Relaxed structures: Ag2BiAsSe4

In Ag2BiAsSe4, every Bi atom was replaced by Sc or Sb. Each began in the structure of Ag2BiAsSe4, and the atoms and the lattice relaxed within its symmetry.

Ag2BiAsSe4 (Imma), unstable to distortion according to a learned potential, relaxed in N12 (VASP):
{"group": "Imma", "cell": {"a": 7.89, "b": 8.139, "c": 11.304}, "sites": [["Ag", "4a", 0, 0, 0], ["Ag", "4d", 0.25, 0.25, 0.75], ["As", "4c", 0.25, 0.25, 0.25], ["Bi", "4b", 0, 0, 0.5], ["Se", "8h", 0, 0.0158, 0.2439], ["Se", "8i", 0.2384, 0.25, 0.0072]]}

Ag2ScAsSe4 (Imma), unstable to distortion according to a learned potential, relaxed in PBEsol (VASP):
{"group": "Imma", "cell": {"a": 7.771, "b": 7.775, "c": 11.029}, "sites": [["Ag", "4a", 0, 0, 0], ["Ag", "4c", 0.25, 0.25, 0.25], ["As", "4d", 0.25, 0.25, 0.75], ["Sc", "4b", 0, 0, 0.5], ["Se", "8h", 0, 0.0063, 0.7466], ["Se", "8i", 0.2418, 0.25, 0.506]]}

Ag2ScAsSe4 (Imma), unstable to distortion according to a learned potential, relaxed in N12 (VASP):
{"group": "Imma", "cell": {"a": 7.777, "b": 7.786, "c": 11.083}, "sites": [["Ag", "4a", 0, 0, 0], ["Ag", "4c", 0.25, 0.25, 0.25], ["As", "4d", 0.25, 0.25, 0.75], ["Sc", "4b", 0, 0, 0.5], ["Se", "8h", 0, 0.0109, 0.7436], ["Se", "8i", 0.2382, 0.25, 0.5093]]}

Ag2SbAsSe4 (Imma), unstable to distortion according to a learned potential, relaxed in PBEsol (VASP):
{"group": "Imma", "cell": {"a": 7.828, "b": 7.961, "c": 11.154}, "sites": [["Ag", "4a", 0, 0, 0], ["Ag", "4d", 0.25, 0.25, 0.75], ["As", "4c", 0.25, 0.25, 0.25], ["Sb", "4b", 0, 0, 0.5], ["Se", "8h", 0, 0.0072, 0.2456], ["Se", "8i", 0.2408, 0.25, 0.003]]}

Ag2SbAsSe4 (Imma), unstable to distortion according to a learned potential, relaxed in N12 (VASP):
{"group": "Imma", "cell": {"a": 7.844, "b": 8.015, "c": 11.196}, "sites": [["Ag", "4a", 0, 0, 0], ["Ag", "4d", 0.25, 0.25, 0.75], ["As", "4c", 0.25, 0.25, 0.25], ["Sb", "4b", 0, 0, 0.5], ["Se", "8h", 0, 0.0133, 0.2475], ["Se", "8i", 0.245, 0.25, 0.0062]]}
